Relaxed structures: LaY4

Films of LaY4 were cut with (0001) or (10-11) faces. Each has the bulk's composition, and bare surfaces. Indices refer to the conventional cell of the ordered crystal (R-3m). On the cubic axes of the simpler crystal in which Y and La aren't told apart, (0001) is of the type {111} and (10-11) is of the type {733}. The in-plane lattice was held at the bulk's, and all atoms relaxed.

The (0001) surface of LaY4 (R-3m), 14.4 Å film, relaxed in r2SCAN:
5
Lattice="3.6421 0 0 -1.8211 3.1542 0 0 0 24.5618" pbc="T T F"
Y 0 0 6.444
Y 1.821 1.051 9.249
La 0 2.103 12.281
Y 0 0 15.313
Y 1.821 1.051 18.118

The (0001) surface of LaY4 (R-3m), 14.4 Å film, relaxed in PBEsol:
5
Lattice="3.5502 0 0 -1.7751 3.0745 0 0 0 24.5618" pbc="T T F"
Y 0 0 6.574
Y 1.775 1.025 9.324
La 0 2.05 12.281
Y 0 0 15.238
Y 1.775 1.025 17.988

The (10-11) surface of LaY4 (R-3m), 9.2 Å film, relaxed in r2SCAN:
15
Lattice="14.9138 -0.0038 0 -0.4438 3.615 0 0 0 21.5948" pbc="T T F"
Y 3.205 0.394 6.616
Y 8.713 2.904 7.218
La 0.064 1.843 7.511
Y 6.143 0.754 8.458
Y 11.811 3.285 8.973
Y 3.093 2.214 9.507
Y 9.221 1.132 10.076
La 0.443 0.054 10.797
Y 6.135 2.588 11.519
Y 12.263 1.506 12.087
Y 3.544 0.435 12.622
Y 9.212 2.966 13.137
La 0.378 1.881 14.084
Y 6.643 0.816 14.376
Y 12.15 3.326 14.979

The (10-11) surface of LaY4 (R-3m), 9.2 Å film, relaxed in PBEsol:
15
Lattice="14.5687 0.0002 0 -0.4326 3.5237 0 0 0 21.5948" pbc="T T F"
Y 3.121 0.383 6.685
Y 8.528 2.835 7.291
La 0.061 1.796 7.62
Y 6.005 0.737 8.487
Y 11.546 3.206 9.022
Y 3.01 2.158 9.548
Y 8.998 1.105 10.131
La 0.433 0.053 10.797
Y 6.003 2.525 11.463
Y 11.991 1.472 12.046
Y 3.455 0.424 12.573
Y 8.996 2.893 13.108
La 0.371 1.834 13.975
Y 6.474 0.795 14.303
Y 11.88 3.247 14.91
